Computed properties of BaPdIrSi2 (I-4m2)

BaPdIrSi2 was modelled from BaPtIrGe2 (I-4m2) by replacing Ge by Si, then replacing Pt by Pd.

r2SCAN: meta-GGA DFT (VASP), gave the structure
HSE06: hybrid DFT (VASP), at the r2SCAN geometry
PBEsol: plane-wave DFT (VASP), relaxed for itself
PET-OMat-S: machine-learned potential, relaxed for itself

Computing times, on virtual CPUs of a shared Intel Xeon server
Method | k-points | One run
r2SCAN (VASP) | 9×9×9 | not given
r2SCAN (GPAW) | 9×9×9 | 7.1 min on 8 CPUs
PBEsol (VASP) | 9×9×9 | not given
SCAN (VASP) | 9×9×9 | not given
SCAN+rVV10 (VASP) | 9×9×9 | not given
HSE06 (VASP) | 8×8×8 | not given
PET-OMat-S | n/a | under 1 s on 1 CPU
One run is the wall time to compute the 5-atom cell from scratch, at fixed geometry with those k-points, plus any analysis of its bands, orbitals and charges, which differs between methods. HSE06 (VASP) takes its exact exchange from every second k-point along each axis.

HSE06 tends to make a metal's bands too wide and its moments too large, so a GGA is often nearer to measurement. The density of states is a broadened average over interpolated bands, and can be 20% or more from the value at the Fermi level itself.

Property | Method and value
Formation energy (eV/atom) | r2SCAN gives −0.764, PBEsol gives −0.729, PET-OMat-S gives −0.701
Volume per atom (Å³) | r2SCAN gives 21.23, PBEsol gives 20.17, PET-OMat-S gives 21.34
Bulk modulus (GPa) | PET-OMat-S gives 59
Density of states at E_F (states/eV per atom) | r2SCAN gives 0.52, HSE06 gives 0.40, PBEsol gives 0.59

It has no band gap in r2SCAN, and the states at the Fermi level are mainly Ir d and Pd d. It has none in HSE06 either.

At 0 K, PET-OMat-S finds no imaginary vibration in a supercell of 40 atoms.

Tetragonal, I-4m2 (No. 119), with a = 4.172 Å, c = 12.198 Å
Si 4e (0, 0, 0.3465)
Ba 2a (0, 0, 0)
Ir 2c (0, 1/2, 1/4)
Pd 2d (1/2, 0, 1/4)